Relaxed structures: MnO2

In MnO2, every Mn atom was replaced by Ti, V or Cr. Each began in the structure of MnO2, and the atoms and the lattice relaxed within its symmetry.

MnO2 (Pnnm), spin-polarized, relaxed in LDA (CP2K):
{"group": "Pnnm", "cell": {"a": 4.282, "b": 4.384, "c": 2.803}, "sites": [["Mn", "2b", 0, 0, 0.5], ["O", "4g", 0.2071, 0.8128, 0]]}

VO2 (P42/mnm), relaxed in PBEsol (VASP) (doubtful):
{"group": "P4_2/mnm", "cell": {"a": 4.571, "c": 2.744}, "sites": [["O", "4g", 0.2026, 0.7974, 0], ["V", "2b", 0, 0, 0.5]]}

CrO2 (P42/mnm), spin-polarized, not the ground state, relaxed in LDA (CP2K):
{"group": "P4_2/mnm", "cell": {"a": 4.378, "c": 2.83}, "sites": [["Cr", "2b", 0, 0, 0.5], ["O", "4g", 0.1958, 0.8042, 0]]}

VO2 (Pnnm), held on the lattice of MnO2, spin-polarized, relaxed in LDA (CP2K):
{"group": "Pnnm", "cell": {"a": 4.285, "b": 4.382, "c": 2.802}, "sites": [["O", "4g", 0.2181, 0.8164, 0], ["V", "2b", 0, 0, 0.5]]}
